Relaxed structures: GeBi4Te7

Hydrostatic pressure was applied to GeBi4Te7. The atoms and the lattice relaxed at each pressure.

GeBi4Te7 (P-3m1), at 1 GPa, relaxed in rev-vdW-DF2 (VASP):
{"group": "P-3m1", "cell": {"a": 4.359, "c": 23.69}, "sites": [["Bi", "2d", "1/3", "2/3", 0.0863], ["Bi", "2d", "1/3", "2/3", 0.3438], ["Ge", "1b", 0, 0, 0.5], ["Te", "1a", 0, 0, 0], ["Te", "2c", 0, 0, 0.2696], ["Te", "2d", "1/3", "2/3", 0.5691], ["Te", "2d", "1/3", "2/3", 0.8394]]}

GeBi4Te7 (P-3m1), at 2 GPa, relaxed in rev-vdW-DF2 (VASP):
{"group": "P-3m1", "cell": {"a": 4.331, "c": 23.475}, "sites": [["Bi", "2d", "1/3", "2/3", 0.0867], ["Bi", "2d", "1/3", "2/3", 0.3433], ["Ge", "1b", 0, 0, 0.5], ["Te", "1a", 0, 0, 0], ["Te", "2c", 0, 0, 0.2682], ["Te", "2d", "1/3", "2/3", 0.5692], ["Te", "2d", "1/3", "2/3", 0.8382]]}

GeBi4Te7 (P-3m1), at 3 GPa, relaxed in rev-vdW-DF2 (VASP):
{"group": "P-3m1", "cell": {"a": 4.303, "c": 23.319}, "sites": [["Bi", "2d", "1/3", "2/3", 0.087], ["Bi", "2d", "1/3", "2/3", 0.343], ["Ge", "1b", 0, 0, 0.5], ["Te", "1a", 0, 0, 0], ["Te", "2c", 0, 0, 0.2672], ["Te", "2d", "1/3", "2/3", 0.5693], ["Te", "2d", "1/3", "2/3", 0.8372]]}

GeBi4Te7 (P-3m1), at 4 GPa, relaxed in rev-vdW-DF2 (VASP):
{"group": "P-3m1", "cell": {"a": 4.278, "c": 23.189}, "sites": [["Bi", "2d", "1/3", "2/3", 0.0872], ["Bi", "2d", "1/3", "2/3", 0.3429], ["Ge", "1b", 0, 0, 0.5], ["Te", "1a", 0, 0, 0], ["Te", "2c", 0, 0, 0.2665], ["Te", "2d", "1/3", "2/3", 0.5692], ["Te", "2d", "1/3", "2/3", 0.8365]]}
